Relaxed structures: CuAgSb2S4

In CuAgSb2S4, every S atom was replaced by O or Se. Each began in the structure of CuAgSb2S4, and the atoms and the lattice relaxed within its symmetry.

CuAgSb2S4 (Pmn21), relaxed in r2SCAN (VASP):
{"group": "Pmn2_1", "cell": {"a": 3.835, "b": 6.198, "c": 15.057}, "sites": [["Ag", "2a", 0, 0.0211, 0.8186], ["Cu", "2a", 0, 0.4923, 0.6678], ["S", "2a", 0, 0.1194, 0.4199], ["S", "2a", 0, 0.4266, 0.8235], ["S", "2a", 0, 0.6354, 0.1044], ["S", "2a", 0, 0.8636, 0.6675], ["Sb", "2a", 0, 0.0194, 0.0622], ["Sb", "2a", 0, 0.5079, 0.436]]}

CuAgSb2O4 (Pmn21), unstable to distortion according to a learned potential, relaxed in PBEsol (Quantum ESPRESSO):
{"group": "Pmn2_1", "cell": {"a": 3.393, "b": 5.343, "c": 12.566}, "sites": [["Ag", "2a", 0, 0.0772, 0.8137], ["Cu", "2a", 0, 0.4893, 0.6588], ["O", "2a", 0, 0.1099, 0.4369], ["O", "2a", 0, 0.5196, 0.8318], ["O", "2a", 0, 0.6799, 0.1041], ["O", "2a", 0, 0.8792, 0.6598], ["Sb", "2a", 0, 0.0396, 0.0625], ["Sb", "2a", 0, 0.4797, 0.4324]]}

CuAgSb2Se4 (Pmn21), relaxed in PBEsol (Quantum ESPRESSO):
{"group": "Pmn2_1", "cell": {"a": 4.006, "b": 6.388, "c": 15.165}, "sites": [["Ag", "2a", 0, 0.0196, 0.8208], ["Cu", "2a", 0, 0.4853, 0.6664], ["Sb", "2a", 0, 0.0338, 0.0532], ["Sb", "2a", 0, 0.5169, 0.447], ["Se", "2a", 0, 0.1151, 0.4192], ["Se", "2a", 0, 0.4206, 0.8265], ["Se", "2a", 0, 0.6356, 0.0998], ["Se", "2a", 0, 0.8577, 0.6671]]}

CuAgSb2Se4 (Pmn21), held on the lattice of CuAgSb2S4, relaxed in r2SCAN (VASP):
{"group": "Pmn2_1", "cell": {"a": 3.835, "b": 6.198, "c": 15.052}, "sites": [["Ag", "2a", 0, 0.0591, 0.798], ["Cu", "2a", 0, 0.4245, 0.6793], ["Sb", "2a", 0, 0.0899, 0.0454], ["Sb", "2a", 0, 0.4805, 0.4585], ["Se", "2a", 0, 0.0758, 0.4144], ["Se", "2a", 0, 0.4594, 0.837], ["Se", "2a", 0, 0.6909, 0.1022], ["Se", "2a", 0, 0.8119, 0.6651]]}

CuAgSb2Se4 (Pmn21), held on the lattice of CuAgSb2S4, relaxed in PBEsol (Quantum ESPRESSO):
{"group": "Pmn2_1", "cell": {"a": 3.805, "b": 6.104, "c": 14.634}, "sites": [["Ag", "2a", 0, 0.0708, 0.7966], ["Cu", "2a", 0, 0.4195, 0.6796], ["Sb", "2a", 0, 0.1037, 0.04], ["Sb", "2a", 0, 0.4815, 0.4655], ["Se", "2a", 0, 0.0693, 0.4112], ["Se", "2a", 0, 0.4721, 0.8385], ["Se", "2a", 0, 0.6994, 0.1027], ["Se", "2a", 0, 0.8077, 0.6658]]}
